Relaxed structures: LiTaO3

In LiTaO3, one O atom in 18 (site 2 of 3) was replaced by N, F or S. All runs used one cell of 30 atoms, in which the atoms and the lattice relaxed.

LiTaO3 (P-1), relaxed in HSE06:
{"group": "P-1", "cell": {"a": 5.091, "b": 5.202, "c": 5.308, "alpha": 76.44, "beta": 65.2, "gamma": 79.76}, "sites": [["Li", "2i", 0.208, 0.4518, 0.1592], ["O", "2i", 0.0246, 0.7725, 0.9514], ["O", "2i", 0.3354, 0.1939, 0.4512], ["O", "2i", 0.4575, 0.7601, 0.1064], ["Ta", "2i", 0.3283, 0.02, 0.8141]]}

LiTaO3 (P-1), relaxed in PBEsol:
{"group": "P-1", "cell": {"a": 5.076, "b": 5.171, "c": 5.308, "alpha": 76.87, "beta": 65.03, "gamma": 79.71}, "sites": [["Li", "2i", 0.2051, 0.4537, 0.1616], ["O", "2i", 0.0249, 0.7709, 0.9468], ["O", "2i", 0.3322, 0.1962, 0.4528], ["O", "2i", 0.4544, 0.7582, 0.1079], ["Ta", "2i", 0.3291, 0.0198, 0.8138]]}

LiTaO3 (P-1), relaxed in r2SCAN+D3(BJ)-ATM:
{"group": "P-1", "cell": {"a": 5.065, "b": 5.118, "c": 5.307, "alpha": 77.62, "beta": 64.85, "gamma": 79.09}, "sites": [["Li", "2i", 0.202, 0.4586, 0.1665], ["O", "2i", 0.0281, 0.7705, 0.9388], ["O", "2i", 0.328, 0.1999, 0.4573], ["O", "2i", 0.4538, 0.758, 0.1068], ["Ta", "2i", 0.329, 0.0208, 0.8137]]}

LiTaO3 (P-1), relaxed in r2SCAN0:
{"group": "P-1", "cell": {"a": 5.061, "b": 5.135, "c": 5.292, "alpha": 77.13, "beta": 65.08, "gamma": 79.53}, "sites": [["Li", "2i", 0.2051, 0.4553, 0.1635], ["O", "2i", 0.0259, 0.772, 0.9453], ["O", "2i", 0.332, 0.1957, 0.4546], ["O", "2i", 0.4561, 0.7594, 0.1054], ["Ta", "2i", 0.3287, 0.02, 0.8139]]}

N substituting for O (site 2 of 3) in LiTaO3 (P-1), 1 in 18, spin-polarized, relaxed in HSE06:
30
Lattice="-4.1661 5.0792 -0.048 3.7569 4.3037 -4.8105 -3.1604 -5.8994 -4.7239" pbc="T T T"
Ta -0.667 -1.57 -8.644
O -1.57 -0.242 -7.372
O -4.199 2.93 -6.981
O 0.844 2.96 -6.977
Ta -0.962 -0.847 -5.66
Ta -0.06 4.247 -5.669
Li -3.16 1.833 -5.579
Li 1.96 1.808 -5.611
Li -4.073 -3.261 -5.512
O -4.564 0.301 -5.337
O 0.516 0.338 -5.259
O 1.413 5.428 -5.306
O -1.521 3.089 -5.073
O -0.588 8.162 -5.086
O -2.436 -1.998 -5.04
O -2.969 -4.7 -4.506
O -2.041 0.407 -4.514
O -1.112 5.471 -4.471
O -4.069 3.137 -4.333
O 1.035 3.139 -4.288
O -4.986 -1.926 -4.237
Li -5.536 1.652 -4.095
Li -0.383 1.646 -4.016
Li 0.498 6.732 -4.031
Ta -3.513 -0.741 -3.886
Ta -2.605 4.333 -3.909
O 0.633 0.544 -2.6
N -4.528 0.661 -2.601
O -2.008 3.692 -2.2
Ta -2.892 5.029 -0.94

N substituting for O (site 2 of 3) in LiTaO3 (P-1), 1 in 18, spin-polarized, relaxed in PBEsol:
30
Lattice="-4.1452 5.0349 -0.0824 3.7359 4.297 -4.8159 -3.1713 -5.8377 -4.7046" pbc="T T T"
Ta -0.699 -1.52 -8.634
O -1.601 -0.196 -7.361
O -4.188 2.916 -7.011
O 0.847 2.946 -6.99
Ta -0.978 -0.829 -5.656
Ta -0.068 4.242 -5.699
Li -3.149 1.821 -5.61
Li 1.954 1.804 -5.629
Li -4.06 -3.222 -5.52
O -4.549 0.327 -5.364
O 0.509 0.362 -5.26
O 1.414 5.422 -5.335
O -2.458 -1.972 -5.057
O -1.536 3.073 -5.121
O -0.595 8.107 -5.14
O -2.972 -4.632 -4.47
O -2.038 0.437 -4.491
O -1.107 5.459 -4.475
O -4.075 3.109 -4.345
O 1.009 3.129 -4.287
O -4.998 -1.9 -4.226
Li -5.542 1.66 -4.1
Li -0.403 1.663 -4.012
Li 0.486 6.715 -4.043
Ta -3.523 -0.702 -3.875
Ta -2.606 4.316 -3.933
O 0.608 0.569 -2.59
N -4.529 0.658 -2.607
O -1.991 3.655 -2.23
Ta -2.874 4.995 -0.972

N substituting for O (site 2 of 3) in LiTaO3 (P-1), 1 in 18, spin-polarized, relaxed in r2SCAN:
30
Lattice="-4.137 5.0042 -0.1193 3.7482 4.3216 -4.8588 -3.1935 -5.7907 -4.6838" pbc="T T T"
Li -2.689 0.944 -8.772
Ta -0.708 -1.462 -8.653
O -1.608 -0.139 -7.37
O -4.19 2.931 -7.074
O 0.846 2.979 -7.051
Ta -0.983 -0.779 -5.67
Li -3.155 1.828 -5.656
Li 1.963 1.817 -5.684
Ta -0.059 4.262 -5.737
Li -4.086 -3.207 -5.532
O -4.56 0.344 -5.373
O 1.425 5.435 -5.376
O 0.507 0.399 -5.273
O -1.53 3.09 -5.177
O -0.579 8.104 -5.236
O -2.465 -1.941 -5.082
O -2.048 0.461 -4.493
O -1.099 5.465 -4.506
O -2.992 -4.591 -4.434
O -4.075 3.123 -4.397
O 1.016 3.149 -4.331
O -5.012 -1.879 -4.243
Li -5.536 1.687 -4.121
Li -0.401 1.702 -4.021
Ta -2.601 4.316 -3.978
Ta -3.529 -0.698 -3.894
O 0.609 0.595 -2.586
N -4.536 0.69 -2.602
O -1.986 3.64 -2.281
Ta -2.867 4.973 -1.01

N substituting for O (site 2 of 3) in LiTaO3 (P-1), 1 in 18, spin-polarized, relaxed in r2SCAN+D3(BJ)-ATM:
30
Lattice="-4.1018 4.9282 -0.1685 3.7426 4.3251 -4.8786 -3.2194 -5.6996 -4.6413" pbc="T T T"
Li -2.702 1.014 -8.757
Ta -0.737 -1.379 -8.635
O -1.632 -0.066 -7.346
O -4.171 2.914 -7.117
O 0.851 2.983 -7.084
Ta -0.049 4.252 -5.763
Ta -0.995 -0.73 -5.658
Li -3.144 1.815 -5.692
Li 1.967 1.817 -5.725
O -4.55 0.365 -5.378
O 1.437 5.423 -5.409
O 0.5 0.442 -5.268
O -0.557 8.035 -5.326
O -1.527 3.077 -5.231
O -2.48 -1.901 -5.096
O -2.05 0.495 -4.467
O -1.08 5.441 -4.518
O -3.012 -4.504 -4.369
O -4.066 3.1 -4.427
O 1.008 3.147 -4.349
O -5.023 -1.846 -4.235
Li -5.524 1.697 -4.125
Li -0.409 1.734 -4.01
Ta -2.586 4.289 -4.016
Ta -3.535 -0.671 -3.892
O 0.593 0.632 -2.567
N -4.538 0.706 -2.591
O -1.959 3.586 -2.332
Ta -2.836 4.907 -1.054
Li -0.873 2.533 -0.889

N substituting for O (site 2 of 3) in LiTaO3 (P-1), 1 in 18, spin-polarized, relaxed in r2SCAN0:
30
Lattice="-4.125 4.9874 -0.1083 3.7356 4.2957 -4.8362 -3.1732 -5.7722 -4.6693" pbc="T T T"
Li -2.669 0.926 -8.734
Ta -0.695 -1.463 -8.62
O -1.591 -0.153 -7.341
O -4.176 2.921 -7.033
O 0.837 2.969 -7.017
Li 1.957 1.804 -5.657
Ta -0.056 4.232 -5.702
Ta -0.971 -0.782 -5.646
Li -3.144 1.821 -5.624
Li -4.07 -3.2 -5.507
O -4.542 0.335 -5.338
O 1.418 5.403 -5.34
O 0.508 0.389 -5.247
O -0.577 8.07 -5.196
O -2.448 -1.933 -5.051
O -1.522 3.076 -5.14
O -2.037 0.45 -4.483
O -1.094 5.433 -4.486
O -2.974 -4.583 -4.427
O -4.056 3.113 -4.376
O 1.018 3.131 -4.315
O -4.985 -1.873 -4.232
Li -5.51 1.676 -4.1
Li -0.392 1.686 -4.002
Ta -2.588 4.296 -3.954
Ta -3.509 -0.7 -3.885
O 0.615 0.581 -2.578
N -4.518 0.69 -2.588
O -1.983 3.629 -2.263
Ta -2.86 4.947 -0.995

F substituting for O (site 2 of 3) in LiTaO3 (P-1), 1 in 18, spin-polarized, relaxed in HSE06:
30
Lattice="-4.1933 5.1573 0.0481 3.8074 4.3016 -4.7457 -3.129 -6.0375 -4.7278" pbc="T T T"
Ta -0.665 -1.615 -8.621
O -1.581 -0.336 -7.336
O 0.847 3.022 -6.885
O -4.193 2.955 -6.81
Ta -0.88 -0.915 -5.644
Li 2.062 1.779 -5.416
Li -3.121 1.852 -5.445
Ta 0.082 4.149 -5.419
O 0.573 0.273 -5.265
O 1.507 5.51 -5.329
O -4.556 0.269 -5.14
O -2.417 -2.089 -4.98
O -0.608 8.272 -4.969
O -1.53 3.063 -4.898
O -2.896 -4.821 -4.478
O -2.006 0.329 -4.503
O -1.065 5.47 -4.432
O -4.977 -2.022 -4.197
O 1.081 2.997 -4.211
O -4.083 3.167 -4.154
Li -0.4 1.537 -3.963
Li -5.53 1.599 -4.016
Li 0.512 6.788 -3.997
Ta -3.451 -0.87 -3.93
Ta -2.568 4.332 -3.804
O 0.676 0.515 -2.599
F -4.511 0.591 -2.531
O -1.967 3.793 -2.085
Li -0.973 2.662 -0.777
Ta -2.953 5.105 -0.821

F substituting for O (site 2 of 3) in LiTaO3 (P-1), 1 in 18, spin-polarized, relaxed in PBEsol:
30
Lattice="-4.1854 5.1283 0.0326 3.7909 4.284 -4.7383 -3.1339 -5.9982 -4.7219" pbc="T T T"
Ta -0.665 -1.589 -8.599
O -1.604 -0.318 -7.328
O 0.841 2.986 -6.875
O -4.179 2.943 -6.82
Ta -0.894 -0.905 -5.636
Li -3.122 1.834 -5.453
Li 2.031 1.776 -5.437
Ta 0.07 4.126 -5.422
O 0.565 0.299 -5.258
O 1.495 5.485 -5.329
O -4.548 0.282 -5.154
O -2.435 -2.089 -4.993
O -0.625 8.222 -4.987
O -1.546 3.045 -4.927
O -2.893 -4.774 -4.458
O -2.007 0.343 -4.477
O -1.067 5.459 -4.442
O -4.99 -2.019 -4.189
O 1.058 2.996 -4.191
O -4.095 3.143 -4.148
Li -0.423 1.541 -3.953
Li -5.521 1.607 -4.015
Li 0.496 6.758 -4.001
Ta -3.458 -0.867 -3.928
Ta -2.58 4.32 -3.818
O 0.662 0.533 -2.595
F -4.506 0.58 -2.539
O -1.954 3.772 -2.097
Li -0.952 2.646 -0.785
Ta -2.944 5.075 -0.838

F substituting for O (site 2 of 3) in LiTaO3 (P-1), 1 in 18, spin-polarized, relaxed in r2SCAN:
30
Lattice="-4.177 5.1058 0.0119 3.8033 4.3007 -4.7617 -3.1526 -5.9733 -4.7083" pbc="T T T"
Ta -0.684 -1.557 -8.615
O -1.612 -0.283 -7.33
O 0.849 3.002 -6.907
O -4.188 2.944 -6.85
Ta -0.898 -0.879 -5.645
Li -3.125 1.829 -5.481
Li 2.042 1.782 -5.463
Ta 0.081 4.14 -5.444
O 1.516 5.495 -5.365
O 0.564 0.309 -5.271
O -4.554 0.291 -5.16
O -2.441 -2.069 -5.006
O -1.543 3.05 -4.958
O -0.605 8.223 -5.041
O -2.011 0.353 -4.473
O -1.058 5.459 -4.455
O -2.91 -4.753 -4.431
O -5 -2.006 -4.195
O 1.066 2.995 -4.22
O -4.093 3.147 -4.173
Li -5.52 1.615 -4.012
Li -0.419 1.56 -3.956
Li 0.511 6.778 -4.025
Ta -3.464 -0.86 -3.931
Ta -2.569 4.31 -3.838
O 0.662 0.548 -2.59
F -4.513 0.59 -2.54
O -1.944 3.759 -2.125
Ta -2.936 5.068 -0.855
Li -0.945 2.633 -0.808

F substituting for O (site 2 of 3) in LiTaO3 (P-1), 1 in 18, spin-polarized, relaxed in r2SCAN+D3(BJ)-ATM:
30
Lattice="-4.1498 5.0515 -0.0124 3.7995 4.2949 -4.7652 -3.1654 -5.9146 -4.6787" pbc="T T T"
Ta -0.701 -1.51 -8.594
O -1.623 -0.24 -7.309
O -4.17 2.917 -6.86
O 0.86 2.987 -6.908
Ta -0.902 -0.853 -5.631
Li -3.116 1.811 -5.493
Li 2.035 1.784 -5.474
Ta 0.09 4.126 -5.447
O 1.53 5.477 -5.387
O 0.562 0.332 -5.265
O -4.541 0.3 -5.157
O -0.588 8.167 -5.083
O -2.446 -2.049 -5.01
O -1.539 3.034 -4.985
O -1.041 5.436 -4.45
O -2.918 -4.696 -4.383
O -2.007 0.367 -4.447
O -5 -1.99 -4.179
O 1.06 2.983 -4.214
O -4.082 3.124 -4.176
Li -5.501 1.613 -4.003
Li 0.519 6.755 -4.033
Ta -3.46 -0.85 -3.92
Li -0.425 1.575 -3.943
Ta -2.555 4.282 -3.851
O 0.651 0.571 -2.579
F -4.504 0.594 -2.533
O -1.921 3.721 -2.145
Ta -2.913 5.024 -0.876
Li -0.925 2.602 -0.829

F substituting for O (site 2 of 3) in LiTaO3 (P-1), 1 in 18, spin-polarized, relaxed in r2SCAN0:
30
Lattice="-4.1591 5.0869 0.0149 3.7895 4.284 -4.7444 -3.1319 -5.9482 -4.6821" pbc="T T T"
Ta -0.687 -1.548 -8.586
O -1.595 -0.282 -7.298
O 0.853 2.996 -6.876
O -4.174 2.936 -6.817
Ta -0.888 -0.879 -5.62
Li -3.11 1.828 -5.456
Li 2.041 1.772 -5.433
Ta 0.088 4.122 -5.415
O 1.519 5.477 -5.348
O 0.565 0.298 -5.246
O -4.532 0.291 -5.125
O -2.422 -2.051 -4.976
O -0.6 8.197 -5.016
O -1.53 3.041 -4.922
O -1.998 0.349 -4.46
O -2.893 -4.737 -4.408
O -1.051 5.433 -4.432
O -4.968 -1.988 -4.175
O 1.07 2.974 -4.201
O -4.069 3.141 -4.158
Li -5.495 1.61 -3.993
Li 0.513 6.755 -4.008
Ta -3.442 -0.847 -3.905
Li -0.412 1.551 -3.937
Ta -2.553 4.296 -3.816
O 0.662 0.538 -2.579
F -4.476 0.589 -2.526
O -1.938 3.751 -2.11
Li -0.943 2.627 -0.805
Ta -2.925 5.049 -0.846

S substituting for O (site 2 of 3) in LiTaO3 (P-1), 1 in 18, relaxed in HSE06:
30
Lattice="-4.2269 5.1577 -0.2287 3.6652 4.4177 -5.0027 -3.1547 -5.7811 -4.7232" pbc="T T T"
Li -2.736 1.123 -8.987
Ta -0.721 -1.297 -8.82
O -1.562 0.014 -7.512
O -4.33 3.202 -7.346
O 0.621 3.276 -7.317
Ta -0.967 -0.669 -5.81
Li -3.19 1.988 -5.788
Ta -0.129 4.344 -5.835
Li -2.191 6.969 -5.808
O -4.618 0.44 -5.525
O 1.327 5.56 -5.436
O -0.721 8.322 -5.406
O 0.502 0.474 -5.297
O -2.491 -1.81 -5.221
O -1.59 3.199 -5.232
O -2.08 0.561 -4.672
O -4.18 3.327 -4.701
O -2.963 -4.596 -4.571
Li -5.724 1.908 -4.629
O -1.199 5.583 -4.622
O -5.012 -1.798 -4.451
O 0.969 3.264 -4.502
Ta -3.571 -0.567 -4.067
Li -0.471 1.781 -4.138
Ta -2.72 4.466 -4.13
O 0.609 0.538 -2.598
S -4.758 1.122 -2.646
O -2.13 3.728 -2.435
Ta -2.948 5.016 -1.139
Li -0.998 2.605 -0.908

S substituting for O (site 2 of 3) in LiTaO3 (P-1), 1 in 18, relaxed in PBEsol:
30
Lattice="-4.1979 5.1108 -0.222 3.6691 4.3954 -4.9881 -3.1603 -5.7568 -4.7153" pbc="T T T"
Li -2.731 1.102 -8.955
Ta -0.717 -1.301 -8.797
O -1.574 0.017 -7.497
O -4.282 3.151 -7.316
O 0.658 3.221 -7.285
Ta -0.968 -0.667 -5.795
Li -3.174 1.96 -5.8
Ta -0.111 4.309 -5.818
Li 2.018 1.814 -5.601
O -4.591 0.427 -5.522
O 1.35 5.531 -5.435
O -0.698 8.249 -5.4
O 0.512 0.476 -5.299
O -2.501 -1.817 -5.231
O -1.581 3.155 -5.228
O -4.168 3.278 -4.667
O -2.063 0.556 -4.635
Li -5.691 1.879 -4.62
O -1.17 5.548 -4.596
O -2.958 -4.566 -4.547
O 0.971 3.232 -4.464
O -5.009 -1.813 -4.42
Li -0.46 1.762 -4.089
Ta -2.696 4.422 -4.116
Ta -3.559 -0.582 -4.043
O 0.596 0.552 -2.595
S -4.749 1.099 -2.638
O -2.097 3.677 -2.421
Ta -2.921 4.977 -1.131
Li -0.976 2.591 -0.92

S substituting for O (site 2 of 3) in LiTaO3 (P-1), 1 in 18, relaxed in r2SCAN:
30
Lattice="-4.1968 5.0978 -0.2424 3.676 4.4092 -5.0201 -3.1725 -5.734 -4.7141" pbc="T T T"
Li -2.737 1.141 -8.986
Ta -0.722 -1.265 -8.824
O -1.578 0.048 -7.514
O -4.283 3.168 -7.368
O 0.658 3.241 -7.331
Ta -0.108 4.322 -5.856
Ta -0.97 -0.643 -5.814
Li -3.176 1.961 -5.844
Li 2.016 1.828 -5.615
O -4.599 0.433 -5.544
O 1.353 5.54 -5.467
O -0.691 8.254 -5.455
O -2.501 -1.802 -5.25
O 0.505 0.496 -5.308
O -1.577 3.167 -5.272
O -4.165 3.285 -4.711
O -2.071 0.567 -4.647
Li -5.691 1.89 -4.638
O -1.172 5.552 -4.623
O -2.97 -4.545 -4.544
O 0.974 3.25 -4.495
O -5.016 -1.801 -4.441
Ta -3.565 -0.576 -4.059
Li -0.468 1.787 -4.103
Ta -2.695 4.423 -4.148
O 0.592 0.558 -2.597
S -4.757 1.107 -2.643
O -2.095 3.673 -2.456
Ta -2.92 4.965 -1.156
Li -0.97 2.571 -0.938

S substituting for O (site 2 of 3) in LiTaO3 (P-1), 1 in 18, relaxed in r2SCAN+D3(BJ)-ATM:
30
Lattice="-4.1661 5.0399 -0.2527 3.6752 4.391 -5.0171 -3.1804 -5.684 -4.6944" pbc="T T T"
Li -2.734 1.15 -8.963
Ta -0.726 -1.234 -8.801
O -1.586 0.073 -7.494
O -4.246 3.133 -7.362
O 0.678 3.207 -7.322
Li -3.162 1.937 -5.862
Ta -0.093 4.291 -5.855
Ta -0.972 -0.626 -5.801
Li 2.003 1.832 -5.611
O -4.578 0.427 -5.541
O 1.368 5.51 -5.475
O -0.668 8.182 -5.472
O -2.503 -1.79 -5.255
O 0.505 0.511 -5.301
O -1.566 3.135 -5.285
O -4.146 3.246 -4.705
O -2.062 0.57 -4.618
Li -5.66 1.869 -4.632
O -1.149 5.514 -4.614
O -2.971 -4.495 -4.514
O 0.974 3.231 -4.478
O -5.008 -1.799 -4.424
Ta -2.673 4.383 -4.151
Li -0.467 1.787 -4.073
Ta -3.555 -0.578 -4.045
O 0.58 0.57 -2.588
S -4.748 1.096 -2.636
O -2.065 3.624 -2.465
Ta -2.893 4.912 -1.165
Li -0.946 2.537 -0.955

S substituting for O (site 2 of 3) in LiTaO3 (P-1), 1 in 18, relaxed in r2SCAN0:
30
Lattice="-4.1851 5.0812 -0.244 3.6556 4.3889 -5.0022 -3.1545 -5.7055 -4.6952" pbc="T T T"
Li -2.727 1.143 -8.955
Ta -0.721 -1.25 -8.792
O -1.567 0.046 -7.485
O -4.277 3.168 -7.345
O 0.641 3.24 -7.309
Ta -0.965 -0.642 -5.793
Li -3.166 1.957 -5.818
Ta -0.113 4.304 -5.835
Li 2.01 1.816 -5.576
O -4.585 0.435 -5.517
O 1.339 5.515 -5.442
O -0.696 8.226 -5.43
O 0.5 0.492 -5.28
O -2.486 -1.786 -5.224
O -1.573 3.161 -5.249
O -4.15 3.279 -4.704
O -2.065 0.566 -4.638
Li -5.672 1.887 -4.625
O -1.175 5.527 -4.613
O -2.955 -4.526 -4.533
O 0.968 3.241 -4.489
O -4.991 -1.785 -4.433
Li -0.471 1.783 -4.097
Ta -2.691 4.411 -4.135
Ta -3.55 -0.564 -4.049
O 0.594 0.546 -2.585
S -4.739 1.112 -2.634
O -2.094 3.667 -2.45
Ta -2.913 4.942 -1.153
Li -0.969 2.558 -0.932
